Crystal record: Cs2LiAlCl6 (P-3m1)

The starting structure is a calculated one, made by putting other elements into a structure from the Materials Project or the Crystallography Open Database and relaxing it with the learned potential PET-OMat.

How was it computed?
We optimised the atoms and lattice with plane-wave r2SCAN in our DFT code, keeping the symmetry. We then ran the hybrid HSE06 (VASP) on the result. For comparison we relaxed it with PBEsol (our DFT code).

Computing times, on virtual CPUs of a shared AMD EPYC server
Method | k-points | One run
r2SCAN (our DFT code) | 4×4×4 | 24 s on 1 CPU
PBEsol (our DFT code) | 4×4×4 | 14 s on 1 CPU
r2SCAN+SOC (VASP) | 4×4×4 | not given
r2SCAN-L (VASP) | 4×4×4 | not given
HSEsol (VASP) | 2×2×2 | not given
HSE06 (VASP) | 2×2×2 | not given
HSE06+BSE (VASP) | 4×4×4 | not given
One run is the wall time to compute the 10-atom cell from scratch, at fixed geometry with those k-points, plus any analysis of its bands, orbitals and charges, which differs between methods. The time of a method with +BSE in its name includes its semilocal bands and screening, but not the run whose gap it borrows.

What does the calculation predict?
Property | Method and value
Band gap (eV) | r2SCAN gives 5.49, HSE06 gives 6.17, PBEsol gives 4.72
Formation energy (eV/atom) | r2SCAN gives −2.128, PBEsol gives −1.922
Volume per atom (Å³) | r2SCAN gives 27.31, PBEsol gives 26.42
Mean static permittivity | r2SCAN gives 6.7, PBEsol gives 7.5
Bulk modulus (GPa) | PBEsol gives 14
Harmonic-mean electron mass (m_e) | r2SCAN gives 0.591, PBEsol gives 0.550

In r2SCAN the gap is direct; the valence edge is mainly Cl p. Excitons were added by the Bethe-Salpeter equation (HSE06+BSE, in VASP), on PBEsol bands moved rigidly to the gap of HSE06. In tests, such excitons' binding energies lay up to 35% above those of published calculations. The ions are held still. In a polar crystal their screening weakens the real binding, at times severalfold if it is well under 1 eV. The equation's k-mesh and limited bands can put its refractive index 5% off, or 10% near the absorption edge. HSE06's gap is often 1 to 3 eV too narrow in a wide-gap crystal, and about 1 eV in a thin film, which puts the excitons too low by as much, and an index up to 15% too high. In HSE06+BSE, the lowest direct exciton's binding energy is 1.19 eV and the mean refractive index at 589 nm is 1.81. The binding energy counts from the smallest direct gap, and that exciton is dark or weak.

What is known of its stability?
At 0 K, r2SCAN finds no imaginary vibration at the zone centre.

Where are the atoms?
data_Cs2LiAlCl6
_symmetry_space_group_name_H-M 'P-3m1'
_symmetry_Int_Tables_number 164
_cell_length_a 7.223
_cell_length_b 7.223
_cell_length_c 6.043
_cell_angle_alpha 90
_cell_angle_beta 90
_cell_angle_gamma 120
loop_
_atom_site_label
_atom_site_fract_x
_atom_site_fract_y
_atom_site_fract_z
Li1 0 0 0
Al1 0 0 0.5
Cl1 0.1516 0.3033 0.273
Cs1 0.6667 0.3333 0.2452